Relaxed structures: TiSiGe

The amount of Nb in TiSiGe was varied, by putting it in place of one Ti atom (next to 4 Ge and 6 Si) in cells of 36, 24 and 12 atoms. In each cell the atoms and the lattice relaxed.

Nb substituting for Ti (next to 4 Ge and 6 Si) in TiSiGe (F222), 8.33% Nb, relaxed in PBE (Quantum ESPRESSO):
{"group": "C222", "cell": {"a": 8.464, "b": 14.816, "c": 8.713}, "sites": [["Ge", "8l", 0.0845, 0.0834, 0.2503], ["Ge", "8l", 0.0849, 0.25, 0.7503], ["Ge", "8l", 0.087, 0.4157, 0.2528], ["Nb", "2b", 0, 0.5, 0], ["Si", "4e", 0.1655, 0, 0], ["Si", "4f", 0.1679, 0.5, 0.5], ["Si", "8l", 0.1654, 0.167, 0.5], ["Si", "8l", 0.1662, 0.3331, 0.0002], ["Ti", "2d", 0, 0, 0.5], ["Ti", "4g", 0, 0.1665, 0], ["Ti", "4h", 0, 0.3328, 0.5], ["Ti", "4k", 0.25, 0.25, 0.25], ["Ti", "8l", 0.25, 0.4167, 0.7498]]}

Nb substituting for Ti (next to 4 Ge and 6 Si) in TiSiGe (F222), 12.5% Nb, relaxed in PBE (Quantum ESPRESSO):
{"group": "I222", "cell": {"a": 8.473, "b": 8.722, "c": 9.865}, "sites": [["Ge", "8k", 0.085, 0.2504, 0.875], ["Ge", "8k", 0.0872, 0.2474, 0.3733], ["Nb", "2b", 0, 0.5, 0.5], ["Si", "4e", 0.1653, 0, 0], ["Si", "4f", 0.1667, 0, 0.5], ["Si", "8k", 0.1656, 0.4999, 0.2496], ["Ti", "2d", 0, 0.5, 0], ["Ti", "4i", 0, 0, 0.249], ["Ti", "8k", 0.2499, 0.2502, 0.1245]]}

Nb substituting for Ti (next to 4 Ge and 6 Si) in TiSiGe (F222), 25% Nb, relaxed in PBE (Quantum ESPRESSO):
{"group": "C222", "cell": {"a": 8.477, "b": 8.742, "c": 4.934}, "sites": [["Ge", "8l", 0.0874, 0.2477, 0.7468], ["Nb", "2b", 0, 0.5, 0], ["Si", "4e", 0.1653, 0, 0], ["Si", "4f", 0.1654, 0.5, 0.5], ["Ti", "2d", 0, 0, 0.5], ["Ti", "4k", 0.25, 0.25, 0.2479]]}

Nb substituting for Ti (next to 4 Ge and 6 Si) in TiSiGe (F222), 25% Nb, relaxed in PBEsol (GPAW):
{"group": "C222", "cell": {"a": 8.374, "b": 8.674, "c": 4.881}, "sites": [["Ge", "8l", 0.0869, 0.2522, 0.7533], ["Nb", "2d", 0, 0, 0.5], ["Si", "4e", 0.1658, 0, 0], ["Si", "4f", 0.1651, 0.5, 0.5], ["Ti", "2b", 0, 0.5, 0], ["Ti", "4k", 0.25, 0.25, 0.2521]]}

Nb substituting for Ti (next to 4 Ge and 6 Si) in TiSiGe (F222), 25% Nb, relaxed in r2SCAN (VASP):
{"group": "C222", "cell": {"a": 8.458, "b": 8.696, "c": 4.912}, "sites": [["Ge", "8l", 0.0881, 0.2525, 0.7535], ["Nb", "2d", 0, 0, 0.5], ["Si", "4e", 0.1649, 0, 0], ["Si", "4f", 0.164, 0.5, 0.5], ["Ti", "2b", 0, 0.5, 0], ["Ti", "4k", 0.25, 0.25, 0.2519]]}
